Relaxed structures: SrIn8

One point defect at a time was put into SrIn8: In vacancy (next to 11 In and 1 Sr); Sr-on-In antisite (next to 11 In and 1 Sr); Sr interstitial. The perfect cell has 27 atoms. Its lattice was held, and the atoms relaxed.

SrIn8 (I4/mmm), relaxed in PBEsol:
{"group": "I4/mmm", "cell": {"a": 9.8, "c": 4.981}, "sites": [["In", "8h", 0.1768, 0.1768, 0.5], ["In", "8i", 0, 0.3448, 0], ["Sr", "2a", 0, 0, 0]]}

A neutral In vacancy (next to 11 In and 1 Sr) in SrIn8 (I4/mmm), 27-atom cell, relaxed in PBEsol:
{"group": "Imm2", "cell": {"a": 9.8, "b": 14.944, "c": 9.8}, "sites": [["In", "2a", 0, 0, 0.3238], ["In", "4c", 0.1541, 0.5, 0.5101], ["In", "4c", 0.1714, 0.5, 0.1973], ["In", "4c", 0.1715, 0.5, 0.8378], ["In", "4d", 0, 0.3208, 0.3583], ["In", "4d", 0, 0.3314, 0.6634], ["In", "8e", 0.1525, 0.148, 0.5053], ["In", "8e", 0.1718, 0.1535, 0.1607], ["In", "8e", 0.1945, 0.1825, 0.8168], ["Sr", "2a", 0, 0, 0.9321], ["Sr", "4d", 0, 0.3315, 0.0121]]}

A neutral In vacancy (next to 11 In and 1 Sr) in SrIn8 (I4/mmm), 27-atom cell, relaxed in r2SCAN:
{"group": "Imm2", "cell": {"a": 9.901, "b": 15.171, "c": 9.901}, "sites": [["In", "2a", 0, 0, 0.6804], ["In", "4c", 0.1555, 0.5, 0.4868], ["In", "4c", 0.1648, 0.5, 0.7925], ["In", "4c", 0.1727, 0.5, 0.1511], ["In", "4d", 0, 0.3186, 0.6211], ["In", "4d", 0, 0.3427, 0.3196], ["In", "8e", 0.1512, 0.1438, 0.4924], ["In", "8e", 0.1689, 0.1445, 0.8558], ["In", "8e", 0.2065, 0.195, 0.1925], ["Sr", "2a", 0, 0, 0.1206], ["Sr", "4d", 0, 0.3281, 0.9745]]}

A neutral Sr-on-In antisite (next to 11 In and 1 Sr) in SrIn8 (I4/mmm), 27-atom cell, relaxed in PBEsol:
{"group": "Imm2", "cell": {"a": 9.8, "b": 14.944, "c": 9.8}, "sites": [["In", "2a", 0, 0, 0.271], ["In", "4c", 0.1685, 0.5, 0.555], ["In", "4c", 0.1774, 0.5, 0.239], ["In", "4c", 0.2, 0.5, 0.8847], ["In", "4d", 0, 0.3569, 0.3953], ["In", "4d", 0, 0.3609, 0.7138], ["In", "8e", 0.1565, 0.1848, 0.4584], ["In", "8e", 0.1668, 0.1812, 0.7879], ["In", "8e", 0.1756, 0.1627, 0.1318], ["Sr", "2a", 0, 0, 0.5954], ["Sr", "2a", 0, 0, 0.946], ["Sr", "4d", 0, 0.3443, 0.0498]]}

A neutral Sr-on-In antisite (next to 11 In and 1 Sr) in SrIn8 (I4/mmm), 27-atom cell, relaxed in r2SCAN:
{"group": "Imm2", "cell": {"a": 9.901, "b": 15.171, "c": 9.901}, "sites": [["In", "2a", 0, 0, 0.7373], ["In", "4c", 0.176, 0.5, 0.4259], ["In", "4c", 0.1818, 0.5, 0.7404], ["In", "4c", 0.2019, 0.5, 0.1053], ["In", "4d", 0, 0.3621, 0.582], ["In", "4d", 0, 0.3671, 0.2668], ["In", "8e", 0.1567, 0.1856, 0.5595], ["In", "8e", 0.1629, 0.1837, 0.2263], ["In", "8e", 0.1772, 0.1666, 0.8866], ["Sr", "2a", 0, 0, 0.0598], ["Sr", "2a", 0, 0, 0.4122], ["Sr", "4d", 0, 0.3501, 0.9304]]}
